Relaxed structures: Cu3Sn

In Cu3Sn, every Sn atom was replaced by Rh, Sb or Bi. Each began in the structure of Cu3Sn, and the atoms and the lattice relaxed within its symmetry.

Cu3Sn (P63/mmc), relaxed in SG4 (VASP):
{"group": "P6_3/mmc", "cell": {"a": 5.485, "c": 4.254}, "sites": [["Cu", "6h", 0.1563, 0.3126, 0.75], ["Sn", "2c", "1/3", "2/3", 0.25]]}

Cu3Rh (P63/mmc), relaxed in r2SCAN (VASP):
{"group": "P6_3/mmc", "cell": {"a": 5.18, "c": 4.193}, "sites": [["Cu", "6h", 0.1643, 0.3286, 0.75], ["Rh", "2c", "1/3", "2/3", 0.25]]}

Cu3Rh (P63/mmc), relaxed in PBEsol (VASP):
{"group": "P6_3/mmc", "cell": {"a": 5.156, "c": 4.175}, "sites": [["Cu", "6h", 0.1645, 0.3291, 0.75], ["Rh", "2c", "1/3", "2/3", 0.25]]}

Cu3Rh (P63/mmc), relaxed in SG4 (VASP):
{"group": "P6_3/mmc", "cell": {"a": 5.158, "c": 4.177}, "sites": [["Cu", "6h", 0.1646, 0.3292, 0.75], ["Rh", "2c", "1/3", "2/3", 0.25]]}

Cu3Sb (P63/mmc), relaxed in r2SCAN (VASP):
{"group": "P6_3/mmc", "cell": {"a": 5.668, "c": 4.203}, "sites": [["Cu", "6h", 0.1508, 0.3017, 0.75], ["Sb", "2c", "1/3", "2/3", 0.25]]}

Cu3Sb (P63/mmc), relaxed in PBEsol (VASP):
{"group": "P6_3/mmc", "cell": {"a": 5.61, "c": 4.202}, "sites": [["Cu", "6h", 0.1519, 0.3038, 0.75], ["Sb", "2c", "1/3", "2/3", 0.25]]}

Cu3Sb (P63/mmc), relaxed in SG4 (VASP):
{"group": "P6_3/mmc", "cell": {"a": 5.574, "c": 4.233}, "sites": [["Cu", "6h", 0.1534, 0.3068, 0.75], ["Sb", "2c", "1/3", "2/3", 0.25]]}

Cu3Bi (P63/mmc), relaxed in PBEsol (VASP):
{"group": "P6_3/mmc", "cell": {"a": 5.902, "c": 4.148}, "sites": [["Bi", "2c", "1/3", "2/3", 0.25], ["Cu", "6h", 0.1417, 0.2833, 0.75]]}

Cu3Bi (P63/mmc), relaxed in SG4 (VASP):
{"group": "P6_3/mmc", "cell": {"a": 5.861, "c": 4.184}, "sites": [["Bi", "2c", "1/3", "2/3", 0.25], ["Cu", "6h", 0.1429, 0.2859, 0.75]]}

Cu3Bi (P63/mmc), held on the lattice of Cu3Sn, relaxed in r2SCAN (VASP):
{"group": "P6_3/mmc", "cell": {"a": 5.529, "c": 4.257}, "sites": [["Bi", "2c", "1/3", "2/3", 0.25], ["Cu", "6h", 0.1482, 0.2964, 0.75]]}

Cu3Bi (P63/mmc), held on the lattice of Cu3Sn, relaxed in PBEsol (VASP):
{"group": "P6_3/mmc", "cell": {"a": 5.495, "c": 4.242}, "sites": [["Bi", "2c", "1/3", "2/3", 0.25], ["Cu", "6h", 0.1489, 0.2977, 0.75]]}

Cu3Bi (P63/mmc), held on the lattice of Cu3Sn, relaxed in SG4 (VASP):
{"group": "P6_3/mmc", "cell": {"a": 5.485, "c": 4.254}, "sites": [["Bi", "2c", "1/3", "2/3", 0.25], ["Cu", "6h", 0.1496, 0.2993, 0.75]]}
